Computed properties of CsRbAu6Se4 (Cm)

CsRbAu6Se4 was derived from CsAg3Se2 (C2/m) by replacing 50% of the Cs by Rb in an ordered pattern, then replacing Ag by Au.

r2SCAN: meta-GGA DFT (VASP), gave the structure
PBEsol: plane-wave DFT (VASP), relaxed for itself
SevenNet-l3i5: machine-learned potential, relaxed for itself
MS0: meta-GGA DFT (VASP), at the r2SCAN geometry

Computing times, on virtual CPUs of a shared Intel Xeon server
Method | k-points | One run
r2SCAN (VASP) | 7×7×4 | not given
r2SCAN (GPAW) | 7×7×4 | 27 min on 8 CPUs
PBEsol (VASP) | 7×7×4 | not given
MS0 (VASP) | 7×7×4 | not given
HSE06 (VASP) | 4×4×2 | not given
SevenNet-l3i5 | n/a | 1.3 s on 1 CPU
One run is the wall time to compute the 12-atom cell from scratch, at fixed geometry with those k-points, plus any analysis of its bands, orbitals and charges, which differs between methods.

The cell's proportions changed by 30% as it relaxed. MS0 is the first meta-GGA “made simple”. MS0 typically makes a semiconductor's gap 0.6 eV too narrow. The density of states is a broadened average over interpolated bands, and can be 20% or more from the value at the Fermi level itself.

The crystal is monoclinic (Cm). Its primitive cell in extended XYZ format, in Å:
12
Lattice="0 -3.8423 0 -8.9244 1.9212 -0.6828 3.038 0 -8.7833" pbc="T T T"
Se -4.474 -1.921 -2.478
Se -1.458 0 -6.993
Se -8.095 0 -2.901
Se 2.259 -1.921 -6.574
Au -6.017 -1.921 -5.737
Au 0.151 0 -3.743
Au -2.42 -1.921 -3.818
Au -3.505 0 -5.665
Au -0.415 -1.921 -5.538
Au -5.492 0 -3.933
Rb -3.869 -1.921 -8.801
Cs -1.982 0 -0.616

Property | Method and value
Band gap (eV) | r2SCAN gives 0.04, PBEsol gives 0.00, MS0 gives 0.19
Formation energy (eV/atom) | r2SCAN gives −0.377, PBEsol gives −0.288, SevenNet-l3i5 gives −0.320
Volume per atom (Å³) | r2SCAN gives 25.76, PBEsol gives 24.56, SevenNet-l3i5 gives 26.72
Bulk modulus (GPa) | SevenNet-l3i5 gives 31
Density of states within 0.4 eV of E_F (states/eV per atom) | PBEsol gives 0.21

At 0 K, SevenNet-l3i5 finds no imaginary vibration in a supercell of 48 atoms.